Relaxed structures: Cd2ZnO3

Hydrostatic pressure was applied to Cd2ZnO3. The atoms and the lattice relaxed at each pressure.

Cd2ZnO3 (Cc), relaxed in BEEF-vdW (VASP):
{"group": "Cc", "cell": {"a": 6.105, "b": 10.68, "c": 6.061, "beta": 108.58}, "sites": [["Cd", "4a", 0.4953, 0.4158, 0.4982], ["Cd", "4a", 0.499, 0.2433, 0.998], ["O", "4a", 0.1071, 0.4314, 0.3507], ["O", "4a", 0.1145, 0.2652, 0.8875], ["O", "4a", 0.1488, 0.0853, 0.3876], ["Zn", "4a", 0.4961, 0.079, 0.4968]]}

Cd2ZnO3 (Cc), relaxed in LDA (VASP):
{"group": "Cc", "cell": {"a": 5.899, "b": 10.348, "c": 5.848, "beta": 108.38}, "sites": [["Cd", "4a", 0.0005, 0.2572, 0.5027], ["Cd", "4a", 0.0055, 0.0845, 0.0023], ["O", "4a", 0.3508, 0.4147, 0.1119], ["O", "4a", 0.3854, 0.2344, 0.6119], ["O", "4a", 0.393, 0.068, 0.15], ["Zn", "4a", 0.0039, 0.4212, 0.0025]]}

Cd2ZnO3 (Cc), relaxed in r2SCAN+D4 (our DFT code):
{"group": "Cc", "cell": {"a": 5.942, "b": 10.443, "c": 5.889, "beta": 108.18}, "sites": [["Cd", "4a", 0.4949, 0.416, 0.4982], ["Cd", "4a", 0.4991, 0.242, 0.9973], ["O", "4a", 0.1075, 0.4323, 0.3499], ["O", "4a", 0.1147, 0.2649, 0.8881], ["O", "4a", 0.1487, 0.0859, 0.3884], ["Zn", "4a", 0.4958, 0.0792, 0.4969]]}

Cd2ZnO3 (Cc), relaxed in r2SCAN50 (our DFT code):
{"group": "Cc", "cell": {"a": 5.907, "b": 10.346, "c": 5.868, "beta": 108.49}, "sites": [["Cd", "4a", 0.4955, 0.416, 0.4984], ["Cd", "4a", 0.4989, 0.2429, 0.9979], ["O", "4a", 0.1084, 0.4308, 0.3519], ["O", "4a", 0.1151, 0.264, 0.8866], ["O", "4a", 0.1468, 0.0856, 0.3868], ["Zn", "4a", 0.4961, 0.0795, 0.4971]]}

Cd2ZnO3 (Cc), at 2.5 GPa, relaxed in r2SCAN (our DFT code):
{"group": "Cc", "cell": {"a": 5.909, "b": 10.428, "c": 5.853, "beta": 107.83}, "sites": [["Cd", "4a", 0.4947, 0.4161, 0.4983], ["Cd", "4a", 0.4992, 0.2417, 0.9971], ["O", "4a", 0.1077, 0.4326, 0.3496], ["O", "4a", 0.1148, 0.2648, 0.8883], ["O", "4a", 0.1487, 0.0861, 0.3887], ["Zn", "4a", 0.4957, 0.0793, 0.4967]]}

Cd2ZnO3 (Cc), at 2.5 GPa, relaxed in PBEsol (our DFT code):
{"group": "Cc", "cell": {"a": 5.898, "b": 10.381, "c": 5.846, "beta": 108.09}, "sites": [["Cd", "4a", 0.0006, 0.2577, 0.5028], ["Cd", "4a", 0.0054, 0.0842, 0.0019], ["O", "4a", 0.3517, 0.4143, 0.1118], ["O", "4a", 0.3851, 0.2352, 0.612], ["O", "4a", 0.3923, 0.068, 0.1497], ["Zn", "4a", 0.0041, 0.4208, 0.0029]]}

Cd2ZnO3 (Cc), at 2.5 GPa, relaxed in BEEF-vdW (VASP):
{"group": "Cc", "cell": {"a": 6.049, "b": 10.613, "c": 6.0, "beta": 108.33}, "sites": [["Cd", "4a", 0.0009, 0.2572, 0.5023], ["Cd", "4a", 0.005, 0.0842, 0.0018], ["O", "4a", 0.3512, 0.4145, 0.1119], ["O", "4a", 0.3854, 0.2349, 0.6122], ["O", "4a", 0.3927, 0.0682, 0.1498], ["Zn", "4a", 0.004, 0.421, 0.0032]]}

Cd2ZnO3 (Cc), at 2.5 GPa, relaxed in r2SCAN+D4 (our DFT code):
{"group": "Cc", "cell": {"a": 5.887, "b": 10.412, "c": 5.827, "beta": 107.66}, "sites": [["Cd", "4a", 0.4946, 0.4162, 0.4983], ["Cd", "4a", 0.4993, 0.2413, 0.9969], ["O", "4a", 0.1079, 0.4328, 0.3494], ["O", "4a", 0.1148, 0.2647, 0.8885], ["O", "4a", 0.1486, 0.0862, 0.3891], ["Zn", "4a", 0.4956, 0.0794, 0.4966]]}

Cd2ZnO3 (Cc), at 2.5 GPa, relaxed in HSE06 (our DFT code):
{"group": "Cc", "cell": {"a": 5.937, "b": 10.401, "c": 5.894, "beta": 108.46}, "sites": [["Cd", "4a", 0.4954, 0.416, 0.4983], ["Cd", "4a", 0.499, 0.2427, 0.9977], ["O", "4a", 0.1084, 0.4311, 0.3517], ["O", "4a", 0.1151, 0.2641, 0.8868], ["O", "4a", 0.147, 0.0857, 0.3871], ["Zn", "4a", 0.496, 0.0794, 0.4971]]}

Cd2ZnO3 (Cc), at 2.5 GPa, relaxed in r2SCAN50 (our DFT code):
{"group": "Cc", "cell": {"a": 5.865, "b": 10.303, "c": 5.82, "beta": 108.22}, "sites": [["Cd", "4a", 0.4954, 0.4163, 0.4984], ["Cd", "4a", 0.4989, 0.2422, 0.9976], ["O", "4a", 0.1087, 0.4314, 0.3515], ["O", "4a", 0.1151, 0.2638, 0.887], ["O", "4a", 0.1468, 0.0861, 0.3874], ["Zn", "4a", 0.4959, 0.0796, 0.4969]]}

Cd2ZnO3 (Cc), at 5 GPa, relaxed in r2SCAN (our DFT code):
{"group": "Cc", "cell": {"a": 5.841, "b": 10.427, "c": 5.778, "beta": 106.87}, "sites": [["Cd", "4a", 0.4945, 0.4163, 0.4988], ["Cd", "4a", 0.4994, 0.2409, 0.9965], ["O", "4a", 0.1083, 0.4331, 0.3489], ["O", "4a", 0.1146, 0.2644, 0.8887], ["O", "4a", 0.1485, 0.0864, 0.3896], ["Zn", "4a", 0.4956, 0.0796, 0.4963]]}

Cd2ZnO3 (Cc), at 5 GPa, relaxed in PBEsol (our DFT code):
{"group": "Cc", "cell": {"a": 5.84, "b": 10.362, "c": 5.781, "beta": 107.42}, "sites": [["Cd", "4a", 0.0004, 0.2584, 0.5033], ["Cd", "4a", 0.0057, 0.084, 0.0016], ["O", "4a", 0.3518, 0.414, 0.111], ["O", "4a", 0.3851, 0.2355, 0.6116], ["O", "4a", 0.3919, 0.0674, 0.1503], ["Zn", "4a", 0.0043, 0.4205, 0.0033]]}

Cd2ZnO3 (Cc), at 5 GPa, relaxed in BEEF-vdW (VASP):
{"group": "Cc", "cell": {"a": 5.994, "b": 10.562, "c": 5.939, "beta": 107.98}, "sites": [["Cd", "4a", 0.0007, 0.2576, 0.5027], ["Cd", "4a", 0.0054, 0.0842, 0.0018], ["O", "4a", 0.3513, 0.4143, 0.1114], ["O", "4a", 0.3853, 0.235, 0.6118], ["O", "4a", 0.3925, 0.0679, 0.1502], ["Zn", "4a", 0.0041, 0.4209, 0.0033]]}

Cd2ZnO3 (Cc), at 5 GPa, relaxed in r2SCAN+D4 (our DFT code):
{"group": "Cc", "cell": {"a": 5.787, "b": 10.467, "c": 5.722, "beta": 105.76}, "sites": [["Cd", "4a", 0.4945, 0.4164, 0.4996], ["Cd", "4a", 0.4994, 0.2405, 0.9959], ["O", "4a", 0.1088, 0.4333, 0.3484], ["O", "4a", 0.1142, 0.2641, 0.8888], ["O", "4a", 0.1483, 0.0865, 0.3903], ["Zn", "4a", 0.4956, 0.0797, 0.4959]]}

Cd2ZnO3 (Cc), at 5 GPa, relaxed in HSE06 (our DFT code):
{"group": "Cc", "cell": {"a": 5.893, "b": 10.354, "c": 5.845, "beta": 108.21}, "sites": [["Cd", "4a", 0.0009, 0.2578, 0.5025], ["Cd", "4a", 0.0049, 0.0838, 0.0017], ["O", "4a", 0.3529, 0.414, 0.1124], ["O", "4a", 0.3849, 0.236, 0.6128], ["O", "4a", 0.3915, 0.0685, 0.1488], ["Zn", "4a", 0.0041, 0.4205, 0.003]]}

Cd2ZnO3 (Cc), at 5 GPa, relaxed in r2SCAN50 (our DFT code):
{"group": "Cc", "cell": {"a": 5.818, "b": 10.277, "c": 5.768, "beta": 107.76}, "sites": [["Cd", "4a", 0.4951, 0.4165, 0.4985], ["Cd", "4a", 0.499, 0.2417, 0.9973], ["O", "4a", 0.1089, 0.4318, 0.3509], ["O", "4a", 0.1151, 0.2637, 0.8874], ["O", "4a", 0.1469, 0.0863, 0.3879], ["Zn", "4a", 0.4958, 0.0797, 0.4968]]}

Cd2ZnO3 (Cc), at 10 GPa, relaxed in r2SCAN (our DFT code):
{"group": "Cc", "cell": {"a": 4.524, "b": 13.342, "c": 4.508, "beta": 90.02}, "sites": [["Cd", "4a", 0.06, 0.0847, 0.5626], ["Cd", "4a", 0.0604, 0.2542, 0.0635], ["O", "4a", 0.06, 0.4282, 0.0681], ["O", "4a", 0.0604, 0.2683, 0.5639], ["O", "4a", 0.0605, 0.0855, 0.0633], ["Zn", "4a", 0.0595, 0.4207, 0.5598]]}

Cd2ZnO3 (Cc), at 10 GPa, relaxed in PBEsol (our DFT code):
{"group": "Cc", "cell": {"a": 4.505, "b": 13.333, "c": 4.491, "beta": 90.02}, "sites": [["Cd", "4a", 0.0596, 0.0848, 0.9383], ["Cd", "4a", 0.0609, 0.2542, 0.436], ["O", "4a", 0.0598, 0.4283, 0.4313], ["O", "4a", 0.06, 0.0854, 0.4372], ["O", "4a", 0.0607, 0.2688, 0.9352], ["Zn", "4a", 0.0598, 0.4208, 0.9408]]}

Cd2ZnO3 (Cc), at 10 GPa, relaxed in BEEF-vdW (VASP):
{"group": "Cc", "cell": {"a": 4.612, "b": 13.58, "c": 4.591, "beta": 90.01}, "sites": [["Cd", "4a", 0.4397, 0.246, 0.4368], ["Cd", "4a", 0.4401, 0.4153, 0.937], ["O", "4a", 0.4392, 0.4146, 0.4365], ["O", "4a", 0.4397, 0.2315, 0.9365], ["O", "4a", 0.4398, 0.0717, 0.4338], ["Zn", "4a", 0.4406, 0.0793, 0.9383]]}

Cd2ZnO3 (Cc), at 10 GPa, relaxed in LDA (VASP):
{"group": "Cc", "cell": {"a": 4.477, "b": 13.25, "c": 4.466, "beta": 90.05}, "sites": [["Cd", "4a", 0.4397, 0.2454, 0.0638], ["Cd", "4a", 0.4399, 0.4148, 0.5617], ["O", "4a", 0.4398, 0.2305, 0.5645], ["O", "4a", 0.4399, 0.4146, 0.0627], ["O", "4a", 0.4399, 0.0714, 0.0695], ["Zn", "4a", 0.44, 0.079, 0.5589]]}

Cd2ZnO3 (Cc), at 10 GPa, relaxed in r2SCAN+D4 (our DFT code):
{"group": "Cc", "cell": {"a": 4.512, "b": 13.317, "c": 4.494, "beta": 90.06}, "sites": [["Cd", "4a", 0.4394, 0.2457, 0.0641], ["Cd", "4a", 0.4402, 0.4152, 0.5621], ["O", "4a", 0.4396, 0.2315, 0.5645], ["O", "4a", 0.4401, 0.0718, 0.0672], ["O", "4a", 0.4406, 0.4146, 0.0627], ["Zn", "4a", 0.4394, 0.0792, 0.5606]]}

Cd2ZnO3 (Cc), at 10 GPa, relaxed in HSE06 (our DFT code):
{"group": "Cc", "cell": {"a": 4.525, "b": 13.355, "c": 4.505, "beta": 90.02}, "sites": [["Cd", "4a", 0.4398, 0.4159, 0.563], ["Cd", "4a", 0.44, 0.2461, 0.0635], ["O", "4a", 0.4396, 0.4144, 0.0635], ["O", "4a", 0.4399, 0.0723, 0.0665], ["O", "4a", 0.44, 0.2326, 0.5639], ["Zn", "4a", 0.4398, 0.0795, 0.5609]]}

Cd2ZnO3 (Cc), at 10 GPa, relaxed in r2SCAN50 (our DFT code):
{"group": "Cc", "cell": {"a": 4.476, "b": 13.225, "c": 4.459, "beta": 90.04}, "sites": [["Cd", "4a", 0.0602, 0.2539, 0.4364], ["Cd", "4a", 0.0602, 0.0841, 0.9371], ["O", "4a", 0.0599, 0.0855, 0.4366], ["O", "4a", 0.0599, 0.2669, 0.9362], ["O", "4a", 0.0601, 0.4275, 0.4332], ["Zn", "4a", 0.0605, 0.4204, 0.9393]]}
